Relaxed structures: NiSi2

In NiSi2, one Ni atom in 16 was replaced by Mg, Mo or Bi. All runs used one cell of 48 atoms, in which the atoms and the lattice relaxed.

NiSi2 (Fm-3m), relaxed in rVV10 (our DFT code):
{"group": "Fm-3m", "cell": {"a": 5.473}, "sites": [["Ni", "4a", 0, 0, 0], ["Si", "8c", 0.25, 0.25, 0.25]]}

NiSi2 (Fm-3m), relaxed in SOGGA11 (VASP):
{"group": "Fm-3m", "cell": {"a": 5.509}, "sites": [["Ni", "4a", 0, 0, 0], ["Si", "8c", 0.25, 0.25, 0.25]]}

Mg substituting for Ni in NiSi2 (Fm-3m), 1 in 16, relaxed in r2SCAN (our DFT code):
{"group": "Im-3m", "cell": {"a": 10.872}, "sites": [["Mg", "2a", 0, 0, 0], ["Ni", "6b", 0, 0, 0.5], ["Ni", "24h", 0, 0.2547, 0.2547], ["Si", "16f", 0.1342, 0.1342, 0.1342], ["Si", "48k", 0.1235, 0.1235, 0.3755]]}

Mg substituting for Ni in NiSi2 (Fm-3m), 1 in 16, relaxed in PBEsol (VASP):
{"group": "Im-3m", "cell": {"a": 10.881}, "sites": [["Mg", "2a", 0, 0, 0], ["Ni", "6b", 0, 0, 0.5], ["Ni", "24h", 0, 0.2549, 0.2549], ["Si", "16f", 0.1343, 0.1343, 0.1343], ["Si", "48k", 0.1235, 0.1235, 0.3754]]}

Mg substituting for Ni in NiSi2 (Fm-3m), 1 in 16, relaxed in rVV10 (our DFT code):
{"group": "Im-3m", "cell": {"a": 11.06}, "sites": [["Mg", "2a", 0, 0, 0], ["Ni", "6b", 0, 0, 0.5], ["Ni", "24h", 0, 0.2555, 0.2555], ["Si", "16f", 0.1345, 0.1345, 0.1345], ["Si", "48k", 0.1233, 0.1233, 0.3751]]}

Mg substituting for Ni in NiSi2 (Fm-3m), 1 in 16, relaxed in SOGGA11 (VASP):
{"group": "Im-3m", "cell": {"a": 11.134}, "sites": [["Mg", "2a", 0, 0, 0], ["Ni", "6b", 0, 0, 0.5], ["Ni", "24h", 0, 0.2561, 0.2561], ["Si", "16f", 0.1355, 0.1355, 0.1355], ["Si", "48k", 0.1231, 0.1231, 0.3752]]}

Mg substituting for Ni in NiSi2 (Fm-3m), 1 in 16, relaxed in r2SCAN+rVV10 (our DFT code):
{"group": "Im-3m", "cell": {"a": 10.852}, "sites": [["Mg", "2a", 0, 0, 0], ["Ni", "6b", 0, 0, 0.5], ["Ni", "24h", 0, 0.2546, 0.2546], ["Si", "16f", 0.1341, 0.1341, 0.1341], ["Si", "48k", 0.1235, 0.1235, 0.3755]]}

Mg substituting for Ni in NiSi2 (Fm-3m), 1 in 16, relaxed in HSE06 (our DFT code):
{"group": "Im-3m", "cell": {"a": 10.865}, "sites": [["Mg", "2a", 0, 0, 0], ["Ni", "6b", 0, 0, 0.5], ["Ni", "24h", 0, 0.2555, 0.2555], ["Si", "16f", 0.1343, 0.1343, 0.1343], ["Si", "48k", 0.1233, 0.1233, 0.3753]]}

Mo substituting for Ni in NiSi2 (Fm-3m), 1 in 16, relaxed in r2SCAN (our DFT code):
{"group": "Im-3m", "cell": {"a": 10.816}, "sites": [["Mo", "2a", 0, 0, 0], ["Ni", "6b", 0, 0, 0.5], ["Ni", "24h", 0, 0.2551, 0.2551], ["Si", "16f", 0.13, 0.13, 0.13], ["Si", "48k", 0.1234, 0.1234, 0.3737]]}

Mo substituting for Ni in NiSi2 (Fm-3m), 1 in 16, relaxed in PBEsol (VASP):
{"group": "Im-3m", "cell": {"a": 10.825}, "sites": [["Mo", "2a", 0, 0, 0], ["Ni", "6b", 0, 0, 0.5], ["Ni", "24h", 0, 0.2551, 0.2551], ["Si", "16f", 0.13, 0.13, 0.13], ["Si", "48k", 0.1234, 0.1234, 0.3736]]}

Mo substituting for Ni in NiSi2 (Fm-3m), 1 in 16, relaxed in rVV10 (our DFT code):
{"group": "Im-3m", "cell": {"a": 11.001}, "sites": [["Mo", "2a", 0, 0, 0], ["Ni", "6b", 0, 0, 0.5], ["Ni", "24h", 0, 0.2553, 0.2553], ["Si", "16f", 0.1302, 0.1302, 0.1302], ["Si", "48k", 0.1233, 0.1233, 0.3732]]}

Mo substituting for Ni in NiSi2 (Fm-3m), 1 in 16, relaxed in SOGGA11 (VASP):
{"group": "Im-3m", "cell": {"a": 11.05}, "sites": [["Mo", "2a", 0, 0, 0], ["Ni", "6b", 0, 0, 0.5], ["Ni", "24h", 0, 0.2552, 0.2552], ["Si", "16f", 0.1292, 0.1292, 0.1292], ["Si", "48k", 0.1233, 0.1233, 0.373]]}

Mo substituting for Ni in NiSi2 (Fm-3m), 1 in 16, relaxed in r2SCAN+rVV10 (our DFT code):
{"group": "Im-3m", "cell": {"a": 10.797}, "sites": [["Mo", "2a", 0, 0, 0], ["Ni", "6b", 0, 0, 0.5], ["Ni", "24h", 0, 0.2551, 0.2551], ["Si", "16f", 0.13, 0.13, 0.13], ["Si", "48k", 0.1234, 0.1234, 0.3737]]}

Mo substituting for Ni in NiSi2 (Fm-3m), 1 in 16, relaxed in HSE06 (our DFT code):
{"group": "Im-3m", "cell": {"a": 10.798}, "sites": [["Mo", "2a", 0, 0, 0], ["Ni", "6b", 0, 0, 0.5], ["Ni", "24h", 0, 0.2557, 0.2557], ["Si", "16f", 0.13, 0.13, 0.13], ["Si", "48k", 0.1231, 0.1231, 0.3735]]}

Bi substituting for Ni in NiSi2 (Fm-3m), 1 in 16, relaxed in r2SCAN (our DFT code):
{"group": "Im-3m", "cell": {"a": 10.96}, "sites": [["Bi", "2a", 0, 0, 0], ["Ni", "6b", 0, 0, 0.5], ["Ni", "24h", 0, 0.2558, 0.2558], ["Si", "16f", 0.144, 0.144, 0.144], ["Si", "48k", 0.1228, 0.377, 0.377]]}

Bi substituting for Ni in NiSi2 (Fm-3m), 1 in 16, relaxed in PBEsol (VASP):
{"group": "Im-3m", "cell": {"a": 10.965}, "sites": [["Bi", "2a", 0, 0, 0], ["Ni", "6b", 0, 0, 0.5], ["Ni", "24h", 0, 0.2555, 0.2555], ["Si", "16f", 0.1438, 0.1438, 0.1438], ["Si", "48k", 0.1228, 0.3769, 0.3769]]}

Bi substituting for Ni in NiSi2 (Fm-3m), 1 in 16, relaxed in rVV10 (our DFT code):
{"group": "Im-3m", "cell": {"a": 11.151}, "sites": [["Bi", "2a", 0, 0, 0], ["Ni", "6b", 0, 0, 0.5], ["Ni", "24h", 0, 0.256, 0.256], ["Si", "16f", 0.1445, 0.1445, 0.1445], ["Si", "48k", 0.1229, 0.1229, 0.3769]]}

Bi substituting for Ni in NiSi2 (Fm-3m), 1 in 16, relaxed in SOGGA11 (VASP):
{"group": "Im-3m", "cell": {"a": 11.202}, "sites": [["Bi", "2a", 0, 0, 0], ["Ni", "6b", 0, 0, 0.5], ["Ni", "24h", 0, 0.2561, 0.2561], ["Si", "16f", 0.1436, 0.1436, 0.1436], ["Si", "48k", 0.1228, 0.1228, 0.3768]]}

Bi substituting for Ni in NiSi2 (Fm-3m), 1 in 16, relaxed in r2SCAN+rVV10 (our DFT code):
{"group": "Im-3m", "cell": {"a": 10.94}, "sites": [["Bi", "2a", 0, 0, 0], ["Ni", "6b", 0, 0, 0.5], ["Ni", "24h", 0, 0.2558, 0.2558], ["Si", "16f", 0.1439, 0.1439, 0.1439], ["Si", "48k", 0.1228, 0.377, 0.377]]}

Bi substituting for Ni in NiSi2 (Fm-3m), 1 in 16, relaxed in HSE06 (our DFT code):
{"group": "Im-3m", "cell": {"a": 10.947}, "sites": [["Bi", "2a", 0, 0, 0], ["Ni", "6b", 0, 0, 0.5], ["Ni", "24h", 0, 0.2566, 0.2566], ["Si", "16f", 0.1438, 0.1438, 0.1438], ["Si", "48k", 0.1228, 0.3771, 0.3771]]}
